Relaxed structures: Fe5Al4Si

Films of Fe5Al4Si with (101) faces were cut to different thicknesses. Each has the bulk's composition, and bare surfaces. Indices refer to the conventional cell of the ordered crystal (P4/mmm). The in-plane lattice was held at the bulk's, and all atoms relaxed.

The (101) surface of Fe5Al4Si (P4/mmm), 5.5 Å film, spin-polarized, relaxed in PBEsol:
20
Lattice="14.4468 0 0 0 2.8134 0 0 0 18.0153" pbc="T T F"
Al 0.845 1.407 6.35
Fe 8.611 0 6.808
Al 3.947 1.407 6.856
Fe 11.093 0 7.157
Fe 13.589 0 7.449
Fe 2.219 0 7.719
Si 6.929 1.407 7.762
Fe 5.179 0 8.416
Al 9.51 1.407 8.601
Al 0.595 1.407 9.022
Al 12.208 1.407 8.993
Al 3.293 1.407 9.414
Fe 7.624 0 9.599
Fe 10.584 0 10.296
Si 5.874 1.407 10.253
Fe 13.661 0 10.566
Fe 1.71 0 10.858
Fe 4.192 0 11.208
Al 8.856 1.407 11.16
Al 11.958 1.407 11.665

The (101) surface of Fe5Al4Si (P4/mmm), 8.3 Å film, spin-polarized, relaxed in PBEsol (doubtful):
30
Lattice="14.4468 0 0 0 2.8134 0 0 0 20.7749" pbc="T T F"
Al 0.975 1.407 6.454
Fe 8.534 0 6.684
Fe 11.045 0 6.988
Al 3.958 1.407 7.078
Fe 13.621 0 7.381
Si 6.87 1.407 7.725
Fe 2.232 0 7.939
Al 9.485 1.407 8.45
Fe 5.201 0 8.591
Al 12.15 1.407 8.824
Al 0.487 1.407 9.103
Fe 7.714 0 9.433
Al 3.385 1.407 9.656
Fe 10.576 0 10.082
Fe 13.351 0 10.387
Si 6.128 1.407 10.387
Fe 1.679 0 10.693
Al 8.87 1.407 11.119
Fe 4.541 0 11.342
Al 11.768 1.407 11.672
Al 0.105 1.407 11.95
Fe 7.054 0 12.184
Al 2.77 1.407 12.324
Fe 10.023 0 12.836
Si 5.385 1.407 13.05
Fe 13.081 0 13.393
Al 8.297 1.407 13.696
Fe 1.21 0 13.787
Fe 3.721 0 14.09
Al 11.28 1.407 14.321

The (101) surface of Fe5Al4Si (P4/mmm), 11.0 Å film, spin-polarized, relaxed in PBEsol:
40
Lattice="14.4468 0 0 0 2.8134 0 0 0 23.5345" pbc="T T F"
Al 1.02 1.407 6.507
Fe 8.489 0 6.621
Fe 11.047 0 6.913
Al 3.956 1.407 7.152
Fe 13.672 0 7.41
Si 6.834 1.407 7.697
Fe 2.25 0 8.018
Al 9.473 1.407 8.358
Fe 5.191 0 8.654
Al 12.138 1.407 8.755
Al 0.522 1.407 9.152
Fe 7.713 0 9.372
Al 3.398 1.407 9.756
Fe 10.547 0 9.971
Fe 13.339 0 10.342
Si 6.138 1.407 10.389
Fe 1.682 0 10.816
Al 8.874 1.407 11.053
Fe 4.588 0 11.449
Al 11.702 1.407 11.556
Al 0.005 1.407 11.978
Fe 7.12 0 12.086
Al 2.834 1.407 12.482
Fe 10.025 0 12.718
Si 5.569 1.407 13.145
Fe 12.815 0 13.192
Fe 1.16 0 13.563
Al 8.309 1.407 13.779
Fe 3.994 0 14.163
Al 11.185 1.407 14.382
Al 14.016 1.407 14.779
Fe 6.516 0 14.881
Al 2.234 1.407 15.176
Fe 9.457 0 15.517
Si 4.874 1.407 15.837
Fe 12.482 0 16.124
Al 7.751 1.407 16.383
Fe 0.66 0 16.621
Fe 3.218 0 16.914
Al 10.687 1.407 17.027
